Relaxed structures: In4Se3S

In In4Se3S, one In atom in 16 (site 4 of 4) was replaced by Al, Si or Zn. All runs used one cell of 32 atoms, in which the atoms and the lattice relaxed.

Al substituting for In (site 4 of 4) in In4Se3S (P3m1), 1 in 16, relaxed in PBE+D3(BJ) (VASP):
{"group": "P3m1", "cell": {"a": 7.953, "c": 16.471}, "sites": [["Al", "1a", 0, 0, 0.6004], ["In", "1a", 0, 0, 0.4367], ["In", "1c", "2/3", "1/3", 0.0822], ["In", "1c", "2/3", "1/3", 0.9132], ["In", "3d", 0.006, 0.503, 0.5873], ["In", "3d", 0.167, 0.334, 0.0821], ["In", "3d", 0.1671, 0.3343, 0.9128], ["In", "3d", 0.5007, 0.0014, 0.4179], ["S", "1b", "1/3", "2/3", 0.66], ["S", "3d", 0.3155, 0.1578, 0.6521], ["Se", "1a", 0, 0, 0.1616], ["Se", "1a", 0, 0, 0.8337], ["Se", "1b", "1/3", "2/3", 0.3393], ["Se", "3d", 0.3222, 0.1611, 0.3438], ["Se", "3d", 0.5002, 0.0003, 0.1624], ["Se", "3d", 0.5005, 0.0009, 0.8327]]}

Si substituting for In (site 4 of 4) in In4Se3S (P3m1), 1 in 16, spin-polarized, relaxed in PBE+D3(BJ) (VASP):
{"group": "P3m1", "cell": {"a": 8.017, "c": 16.255}, "sites": [["In", "1a", 0, 0, 0.4335], ["In", "1c", "2/3", "1/3", 0.0828], ["In", "1c", "2/3", "1/3", 0.9116], ["In", "3d", 0.0054, 0.5027, 0.42], ["In", "3d", 0.0064, 0.5032, 0.592], ["In", "3d", 0.1675, 0.335, 0.0824], ["In", "3d", 0.1678, 0.3357, 0.9104], ["S", "1b", "1/3", "2/3", 0.6638], ["S", "3d", 0.2899, 0.1449, 0.65], ["Se", "1a", 0, 0, 0.1612], ["Se", "1a", 0, 0, 0.8334], ["Se", "1b", "1/3", "2/3", 0.3359], ["Se", "3d", 0.3241, 0.1621, 0.3465], ["Se", "3d", 0.5003, 0.0006, 0.1631], ["Se", "3d", 0.5013, 0.0026, 0.8296], ["Si", "1a", 0, 0, 0.5956]]}

Zn substituting for In (site 4 of 4) in In4Se3S (P3m1), 1 in 16, spin-polarized, relaxed in PBE+D3(BJ) (VASP):
{"group": "P3m1", "cell": {"a": 7.992, "c": 16.159}, "sites": [["In", "1a", 0, 0, 0.4365], ["In", "1c", "2/3", "1/3", 0.0831], ["In", "1c", "2/3", "1/3", 0.9107], ["In", "3d", 0.1669, 0.3338, 0.9107], ["In", "3d", 0.1669, 0.3339, 0.0834], ["In", "3d", 0.501, 0.0021, 0.5907], ["In", "3d", 0.501, 0.0021, 0.4179], ["S", "1b", "1/3", "2/3", 0.6575], ["S", "3d", 0.3232, 0.1616, 0.6537], ["Se", "1a", 0, 0, 0.1634], ["Se", "1a", 0, 0, 0.8311], ["Se", "1b", "1/3", "2/3", 0.3386], ["Se", "3d", 0.3237, 0.1618, 0.3418], ["Se", "3d", 0.5002, 0.0004, 0.8304], ["Se", "3d", 0.5004, 0.0007, 0.164], ["Zn", "1a", 0, 0, 0.6013]]}
